Relaxed structures: Co5Pt7

In Co5Pt7, one Co atom in 15 (site 4 of 5) was replaced by Fe, Ni or Ir. All runs used one cell of 36 atoms, in which the atoms and the lattice relaxed.

Co5Pt7 (Cm), spin-polarized, relaxed in r2SCAN:
{"group": "Cm", "cell": {"a": 11.274, "b": 3.818, "c": 8.547, "beta": 116.21}, "sites": [["Co", "2a", 0.0018, 0, 0.0046], ["Co", "2a", 0.0723, 0, 0.765], ["Co", "2a", 0.1776, 0, 0.5225], ["Co", "2a", 0.3369, 0.5, 0.5229], ["Co", "2a", 0.4153, 0, 0.7584], ["Pt", "2a", 0.0056, 0.5, 0.5295], ["Pt", "2a", 0.0899, 0.5, 0.2731], ["Pt", "2a", 0.156, 0.5, 0], ["Pt", "2a", 0.2539, 0, 0.2761], ["Pt", "2a", 0.2576, 0.5, 0.7585], ["Pt", "2a", 0.3387, 0, 0.009], ["Pt", "2a", 0.421, 0.5, 0.2679]]}

Fe substituting for Co (site 4 of 5) in Co5Pt7 (Cm), 1 in 15, spin-polarized, relaxed in r2SCAN:
36
Lattice="5.6494 -5.7314 -0.0093 -5.6494 -5.7314 0.0093 3.7736 0 -7.6584" pbc="T T T"
Pt 5.549 -5.731 -7.656
Pt 5.525 -9.558 -7.64
Pt 1.925 -9.546 -7.588
Co -1.877 -5.731 -7.588
Pt 1.911 -5.731 -7.584
Pt 1.925 -1.917 -7.588
Pt 5.525 -1.905 -7.64
Pt 3.76 -9.557 -5.552
Pt 1.883 -7.642 -5.611
Pt 5.598 -7.646 -5.57
Pt 3.763 -5.731 -5.596
Pt 7.523 -5.731 -5.616
Pt 1.883 -3.82 -5.611
Pt 5.598 -3.817 -5.57
Pt 3.76 -1.906 -5.552
Pt -0.039 -5.731 -5.518
Co 3.811 -7.636 -3.671
Co -1.827 -5.731 -3.676
Co 5.605 -5.731 -3.678
Co 3.811 -3.827 -3.671
Pt 1.815 -9.554 -3.608
Co -0.019 -7.645 -3.633
Pt 1.849 -5.731 -3.596
Co -0.019 -3.818 -3.633
Pt 1.815 -1.909 -3.608
Co -0.05 -9.478 -1.84
Co 1.713 -7.656 -1.792
Pt -1.867 -7.637 -1.843
Co -3.974 -5.731 -1.782
Fe -0.035 -5.731 -1.823
Pt 3.843 -5.731 -1.847
Pt -1.867 -3.826 -1.843
Co 1.713 -3.807 -1.792
Co -0.05 -1.985 -1.84
Co 0.004 -7.633 -0.012
Co 0.004 -3.83 -0.012

Fe substituting for Co (site 4 of 5) in Co5Pt7 (Cm), 1 in 15, spin-polarized, relaxed in PBEsol:
36
Lattice="5.6497 -5.6362 -0.0036 -5.6497 -5.6362 0.0036 3.7663 0 -7.5493" pbc="T T T"
Pt 1.911 -9.395 -7.484
Pt 5.522 -9.398 -7.541
Co 3.765 -7.522 -7.542
Co -1.886 -5.636 -7.538
Pt 1.911 -5.636 -7.481
Pt 5.521 -5.636 -7.549
Co 3.765 -3.751 -7.542
Pt 1.911 -1.877 -7.484
Pt 5.522 -1.874 -7.541
Pt 3.756 -9.393 -5.474
Pt 1.871 -7.515 -5.524
Pt 5.59 -7.514 -5.488
Pt -0.061 -5.636 -5.472
Pt 3.758 -5.636 -5.482
Pt 7.522 -5.636 -5.529
Pt 1.871 -3.758 -5.524
Pt 5.59 -3.758 -5.488
Pt 3.756 -1.879 -5.474
Co -0.037 -7.524 -3.587
Co 3.803 -7.514 -3.608
Co -1.846 -5.636 -3.606
Co 5.608 -5.636 -3.591
Co 3.803 -3.758 -3.608
Co -0.037 -3.748 -3.587
Pt 1.815 -9.397 -3.544
Pt 1.816 -5.636 -3.542
Pt 1.815 -1.875 -3.544
Co -0.035 -9.39 -1.808
Pt -1.843 -7.521 -1.826
Co 1.73 -7.526 -1.778
Co -3.928 -5.636 -1.775
Fe -0.047 -5.636 -1.805
Pt 3.811 -5.636 -1.832
Pt -1.843 -3.751 -1.826
Co 1.73 -3.746 -1.778
Co -0.035 -1.882 -1.808

Ni substituting for Co (site 4 of 5) in Co5Pt7 (Cm), 1 in 15, spin-polarized, relaxed in r2SCAN:
36
Lattice="5.6597 -5.7243 -0.0029 -5.6597 -5.7243 0.0029 3.772 0 -7.6182" pbc="T T T"
Co 3.762 -7.635 -7.584
Pt 1.917 -5.724 -7.556
Pt 5.525 -5.724 -7.614
Co 3.762 -3.814 -7.584
Pt 1.923 -9.547 -7.545
Pt 1.923 -1.902 -7.545
Pt 1.875 -7.633 -5.583
Pt 7.538 -5.724 -5.582
Pt 1.875 -3.816 -5.583
Pt 3.765 -9.539 -5.54
Pt 5.605 -7.627 -5.521
Pt -0.058 -5.724 -5.541
Pt 3.755 -5.724 -5.523
Pt 5.605 -3.822 -5.521
Pt 3.765 -1.91 -5.54
Pt 1.822 -9.54 -3.579
Co -0.051 -7.649 -3.623
Co 3.824 -7.63 -3.643
Co -1.85 -5.724 -3.643
Pt 1.79 -5.724 -3.581
Co 5.63 -5.724 -3.595
Co -0.051 -3.799 -3.623
Co 3.824 -3.818 -3.643
Pt 1.822 -1.909 -3.579
Co -0.058 -9.595 -1.835
Pt -1.847 -7.647 -1.838
Co 1.758 -7.628 -1.798
Co -3.937 -5.724 -1.779
Ni -0.054 -5.724 -1.822
Pt 3.78 -5.724 -1.84
Pt -1.847 -3.801 -1.838
Co 1.758 -3.82 -1.798
Co -0.058 -1.853 -1.835
Pt 1.766 -9.528 -0.005
Co -5.648 -5.724 -0.007
Pt 1.766 -1.92 -0.005

Ni substituting for Co (site 4 of 5) in Co5Pt7 (Cm), 1 in 15, spin-polarized, relaxed in PBEsol:
36
Lattice="5.6442 -5.6341 -0.001 -5.6442 -5.6341 0.001 3.7592 0 -7.5453" pbc="T T T"
Pt 1.904 -9.392 -7.48
Pt 5.516 -9.395 -7.54
Co 3.759 -7.525 -7.528
Pt 1.912 -5.634 -7.486
Pt 5.501 -5.634 -7.543
Co 3.759 -3.743 -7.528
Pt 1.904 -1.877 -7.48
Pt 5.516 -1.873 -7.54
Co 3.757 0 -7.541
Pt 3.749 -9.389 -5.477
Pt 1.864 -7.512 -5.522
Pt 5.58 -7.512 -5.478
Pt -0.062 -5.634 -5.478
Pt 3.745 -5.634 -5.466
Pt 7.508 -5.634 -5.526
Pt 1.864 -3.756 -5.522
Pt 5.58 -3.756 -5.478
Pt 3.749 -1.879 -5.477
Co -0.045 -7.523 -3.588
Co 3.799 -7.511 -3.599
Co -1.863 -5.634 -3.603
Co 5.605 -5.634 -3.58
Co 3.799 -3.757 -3.599
Co -0.045 -3.745 -3.588
Pt 1.811 -9.393 -3.543
Pt 1.809 -5.634 -3.539
Pt 1.811 -1.875 -3.543
Co -0.036 -9.394 -1.806
Pt -1.841 -7.52 -1.829
Co 1.742 -7.522 -1.779
Co -3.918 -5.634 -1.776
Ni -0.036 -5.634 -1.819
Pt 3.805 -5.634 -1.828
Pt -1.841 -3.748 -1.829
Co 1.742 -3.747 -1.779
Co -0.036 -1.874 -1.806

Ir substituting for Co (site 4 of 5) in Co5Pt7 (Cm), 1 in 15, spin-polarized, relaxed in r2SCAN:
36
Lattice="5.666 -5.7253 -0.0067 -5.666 -5.7253 0.0067 3.7812 0 -7.6793" pbc="T T T"
Pt 5.53 -9.529 -7.671
Co 3.778 -7.617 -7.652
Co 3.778 -3.834 -7.652
Pt 5.53 -1.922 -7.671
Pt 1.946 -9.539 -7.602
Co -1.874 -5.725 -7.611
Pt 1.864 -5.725 -7.604
Pt 5.607 -5.725 -7.638
Pt 1.946 -1.912 -7.602
Pt 3.773 -9.548 -5.57
Pt 1.885 -7.64 -5.636
Pt 5.61 -7.639 -5.569
Pt 3.772 -5.725 -5.614
Pt 7.543 -5.725 -5.632
Pt 1.885 -3.81 -5.636
Pt 5.61 -3.812 -5.569
Pt 3.773 -1.903 -5.57
Pt -0.041 -5.725 -5.544
Co 3.833 -7.634 -3.675
Co -1.874 -5.725 -3.678
Pt 1.905 -5.725 -3.655
Co 5.622 -5.725 -3.669
Co 3.833 -3.817 -3.675
Pt 1.814 -9.546 -3.624
Co -0.046 -7.658 -3.638
Co -0.046 -3.793 -3.638
Pt 1.814 -1.904 -3.624
Co -0.047 -9.512 -1.865
Ir -0.026 -5.725 -1.859
Co -0.047 -1.939 -1.865
Pt -1.902 -7.667 -1.844
Co 1.736 -7.635 -1.81
Co -3.983 -5.725 -1.793
Pt 3.854 -5.725 -1.849
Pt -1.902 -3.784 -1.844
Co 1.736 -3.815 -1.81

Ir substituting for Co (site 4 of 5) in Co5Pt7 (Cm), 1 in 15, spin-polarized, relaxed in PBEsol:
36
Lattice="5.6718 -5.6327 -0.0021 -5.6718 -5.6327 0.0021 3.779 0 -7.5658" pbc="T T T"
Pt 5.531 -9.382 -7.559
Co -1.892 -5.633 -7.556
Pt 5.531 -1.884 -7.559
Pt 1.927 -9.388 -7.495
Co 3.775 -7.518 -7.544
Pt 1.877 -5.633 -7.493
Pt 5.587 -5.633 -7.524
Co 3.775 -3.748 -7.544
Pt 1.927 -1.878 -7.495
Pt 3.77 -9.391 -5.487
Pt 1.877 -7.514 -5.542
Pt 5.61 -7.515 -5.489
Pt -0.062 -5.633 -5.49
Pt 3.775 -5.633 -5.503
Pt 7.545 -5.633 -5.537
Pt 1.877 -3.751 -5.542
Pt 5.61 -3.751 -5.489
Pt 3.77 -1.874 -5.487
Pt 1.814 -9.389 -3.556
Co -0.051 -7.533 -3.6
Co 3.823 -7.508 -3.615
Co -1.885 -5.633 -3.614
Pt 1.879 -5.633 -3.593
Co 5.626 -5.633 -3.595
Co 3.823 -3.757 -3.615
Co -0.051 -3.733 -3.6
Pt 1.814 -1.876 -3.556
Co -0.033 -9.39 -1.813
Pt -1.882 -7.539 -1.829
Co 1.757 -7.518 -1.786
Co -3.971 -5.633 -1.781
Ir -0.019 -5.633 -1.825
Pt 3.841 -5.633 -1.831
Pt -1.882 -3.726 -1.829
Co 1.757 -3.748 -1.786
Co -0.033 -1.875 -1.813
